Relaxed structures: MgZn3S3Se

In MgZn3S3Se, a fraction x of the S atoms was replaced by Te. Every composition used one cell of 8 atoms with 3 of these sites, and the atoms and the lattice relaxed.

MgZn3S3Se (Amm2), relaxed in optB88-vdW (VASP):
{"group": "Amm2", "cell": {"a": 3.935, "b": 7.876, "c": 11.135}, "sites": [["Mg", "2b", 0.5, 0, 0.9993], ["S", "2a", 0, 0, 0.8704], ["S", "4e", 0.5, 0.246, 0.6275], ["Se", "2a", 0, 0, 0.3743], ["Zn", "2b", 0.5, 0, 0.5073], ["Zn", "4d", 0, 0.2421, 0.7468]]}

MgZn3S3Se (Amm2), relaxed in r2SCAN+rVV10 (our DFT code):
{"group": "Amm2", "cell": {"a": 3.89, "b": 7.793, "c": 11.023}, "sites": [["Mg", "2b", 0.5, 0, 0.9996], ["S", "2a", 0, 0, 0.8691], ["S", "4e", 0.5, 0.2447, 0.6282], ["Se", "2a", 0, 0, 0.3742], ["Zn", "2b", 0.5, 0, 0.507], ["Zn", "4d", 0, 0.2424, 0.7468]]}

MgZn3S3Se (Amm2), relaxed in HSE06 (our DFT code):
{"group": "Amm2", "cell": {"a": 3.925, "b": 7.859, "c": 11.117}, "sites": [["Mg", "2b", 0.5, 0, 0.9995], ["S", "2a", 0, 0, 0.8699], ["S", "4e", 0.5, 0.2454, 0.6278], ["Se", "2a", 0, 0, 0.3743], ["Zn", "2b", 0.5, 0, 0.5069], ["Zn", "4d", 0, 0.2424, 0.7469]]}

MgZn3TeS2Se (Amm2), relaxed in PBEsol (our DFT code):
{"group": "Amm2", "cell": {"a": 3.991, "b": 8.128, "c": 11.3}, "sites": [["Mg", "2b", 0.5, 0, 0.0288], ["S", "4e", 0.5, 0.2349, 0.6265], ["Se", "2a", 0, 0, 0.3679], ["Te", "2a", 0, 0, 0.8724], ["Zn", "2b", 0.5, 0, 0.5], ["Zn", "4d", 0, 0.2468, 0.239]]}

MgZn3TeS2Se (Amm2), relaxed in optB88-vdW (VASP):
{"group": "Amm2", "cell": {"a": 4.055, "b": 8.205, "c": 11.484}, "sites": [["Mg", "2b", 0.5, 0, 0.0259], ["S", "4e", 0.5, 0.2389, 0.626], ["Se", "2a", 0, 0, 0.3696], ["Te", "2a", 0, 0, 0.8727], ["Zn", "2b", 0.5, 0, 0.5011], ["Zn", "4d", 0, 0.2464, 0.2393]]}

MgZn3TeS2Se (Amm2), relaxed in r2SCAN+rVV10 (our DFT code):
{"group": "Amm2", "cell": {"a": 4.003, "b": 8.13, "c": 11.329}, "sites": [["Mg", "2b", 0.5, 0, 0.0273], ["S", "4e", 0.5, 0.2367, 0.6263], ["Se", "2a", 0, 0, 0.3688], ["Te", "2a", 0, 0, 0.8722], ["Zn", "2b", 0.5, 0, 0.5006], ["Zn", "4d", 0, 0.2463, 0.2392]]}

MgZn3TeS2Se (Amm2), relaxed in HSE06 (our DFT code):
{"group": "Amm2", "cell": {"a": 4.04, "b": 8.184, "c": 11.453}, "sites": [["Mg", "2b", 0.5, 0, 0.025], ["S", "4e", 0.5, 0.2392, 0.6263], ["Se", "2a", 0, 0, 0.3702], ["Te", "2a", 0, 0, 0.8716], ["Zn", "2b", 0.5, 0, 0.5016], ["Zn", "4d", 0, 0.2451, 0.2395]]}

MgZn3TeS2Se (Amm2), relaxed in LDA (CP2K):
{"group": "Amm2", "cell": {"a": 3.964, "b": 8.072, "c": 11.215}, "sites": [["Mg", "2b", 0.5, 0, 0.0277], ["S", "4e", 0.5, 0.2337, 0.6273], ["Se", "2a", 0, 0, 0.3682], ["Te", "2a", 0, 0, 0.8716], ["Zn", "2b", 0.5, 0, 0.5002], ["Zn", "4d", 0, 0.2456, 0.2389]]}

MgZn3Te2SSe (Amm2), relaxed in PBEsol (our DFT code):
{"group": "Amm2", "cell": {"a": 4.179, "b": 8.244, "c": 11.715}, "sites": [["Mg", "2b", 0.5, 0, 0.9758], ["S", "2a", 0, 0, 0.8666], ["Se", "2a", 0, 0, 0.3788], ["Te", "4e", 0.5, 0.2497, 0.6301], ["Zn", "2b", 0.5, 0, 0.4951], ["Zn", "4d", 0, 0.246, 0.7618]]}

MgZn3Te2SSe (Amm2), relaxed in r2SCAN+rVV10 (our DFT code):
{"group": "Amm2", "cell": {"a": 4.184, "b": 8.271, "c": 11.72}, "sites": [["Mg", "2b", 0.5, 0, 0.9764], ["S", "2a", 0, 0, 0.8677], ["Se", "2a", 0, 0, 0.3783], ["Te", "4e", 0.5, 0.2496, 0.6296], ["Zn", "2b", 0.5, 0, 0.4947], ["Zn", "4d", 0, 0.2456, 0.7618]]}

MgZn3Te2SSe (Amm2), relaxed in HSE06 (our DFT code):
{"group": "Amm2", "cell": {"a": 4.213, "b": 8.345, "c": 11.836}, "sites": [["Mg", "2b", 0.5, 0, 0.9775], ["S", "2a", 0, 0, 0.8689], ["Se", "2a", 0, 0, 0.3777], ["Te", "4e", 0.5, 0.2494, 0.6292], ["Zn", "2b", 0.5, 0, 0.4943], ["Zn", "4d", 0, 0.245, 0.7616]]}

MgZn3Te2SSe (Amm2), relaxed in LDA (CP2K):
{"group": "Amm2", "cell": {"a": 4.151, "b": 8.199, "c": 11.639}, "sites": [["Mg", "2b", 0.5, 0, 0.979], ["S", "2a", 0, 0, 0.8662], ["Se", "2a", 0, 0, 0.3773], ["Te", "4e", 0.5, 0.247, 0.6302], ["Zn", "2b", 0.5, 0, 0.493], ["Zn", "4d", 0, 0.2449, 0.762]]}

MgZn3Te3Se (Amm2), relaxed in optB88-vdW (VASP):
{"group": "Amm2", "cell": {"a": 4.343, "b": 8.687, "c": 12.29}, "sites": [["Mg", "2b", 0.5, 0, 0.9997], ["Se", "2a", 0, 0, 0.3756], ["Te", "2a", 0, 0, 0.8672], ["Te", "4e", 0.5, 0.2441, 0.6282], ["Zn", "2b", 0.5, 0, 0.4922], ["Zn", "4d", 0, 0.2383, 0.2544]]}

MgZn3Te3Se (Amm2), relaxed in r2SCAN+rVV10 (our DFT code):
{"group": "Amm2", "cell": {"a": 4.283, "b": 8.581, "c": 12.148}, "sites": [["Mg", "2b", 0.5, 0, 0.0006], ["Se", "2a", 0, 0, 0.3753], ["Te", "2a", 0, 0, 0.8664], ["Te", "4e", 0.5, 0.2424, 0.6287], ["Zn", "2b", 0.5, 0, 0.4912], ["Zn", "4d", 0, 0.2379, 0.2546]]}

MgZn3Te3Se (Amm2), relaxed in LDA (CP2K):
{"group": "Amm2", "cell": {"a": 4.246, "b": 8.515, "c": 12.04}, "sites": [["Mg", "2b", 0.5, 0, 0.0016], ["Se", "2a", 0, 0, 0.375], ["Te", "2a", 0, 0, 0.8656], ["Te", "4e", 0.5, 0.2407, 0.6291], ["Zn", "2b", 0.5, 0, 0.4904], ["Zn", "4d", 0, 0.2374, 0.2546]]}
